Relaxed structures: KInS2

One point defect at a time was put into KInS2: K vacancy; In-on-K antisite; F interstitial. The perfect cell has 28 atoms. Its lattice was held, and the atoms relaxed.

A neutral K vacancy in KInS2 (R-3m), 28-atom cell, spin-polarized, relaxed in PBE (GPAW):
{"group": "R-3", "cell": {"a": 10.416, "c": 21.977}, "sites": [["In", "3b", 0, 0, 0.5], ["In", "18f", 0.0461, 0.2379, 0.1675], ["K", "18f", 0.0575, 0.2511, 0.6669], ["S", "6c", 0, 0, 0.2343], ["S", "18f", 0.0452, 0.2357, 0.8965], ["S", "18f", 0.0494, 0.2372, 0.4342]]}

A neutral In-on-K antisite in KInS2 (R-3m), 28-atom cell, relaxed in PBE (GPAW):
{"group": "R-3", "cell": {"a": 10.416, "c": 21.977}, "sites": [["In", "3a", 0, 0, 0], ["In", "3b", 0, 0, 0.5], ["In", "18f", 0.0481, 0.2383, 0.167], ["K", "18f", 0.0501, 0.2412, 0.6666], ["S", "6c", 0, 0, 0.2323], ["S", "18f", 0.0473, 0.2366, 0.8987], ["S", "18f", 0.0481, 0.2383, 0.4348]]}

A neutral F interstitial in KInS2 (R-3m), 28-atom cell, spin-polarized, relaxed in PBE (GPAW):
{"group": "R3", "cell": {"a": 10.416, "c": 21.977}, "sites": [["F", "3a", 0, 0, 0.9455], ["In", "3a", 0, 0, 0.0557], ["In", "9b", 0.0446, 0.235, 0.7389], ["In", "9b", 0.1435, 0.7121, 0.075], ["K", "3a", 0, 0, 0.5751], ["K", "9b", 0.0513, 0.2369, 0.2369], ["K", "9b", 0.1393, 0.7082, 0.5713], ["S", "3a", 0, 0, 0.3421], ["S", "3a", 0, 0, 0.8], ["S", "9b", 0.0518, 0.2385, 0.474], ["S", "9b", 0.0529, 0.2599, 0.0093], ["S", "9b", 0.1391, 0.7134, 0.34], ["S", "9b", 0.1484, 0.715, 0.8005]]}
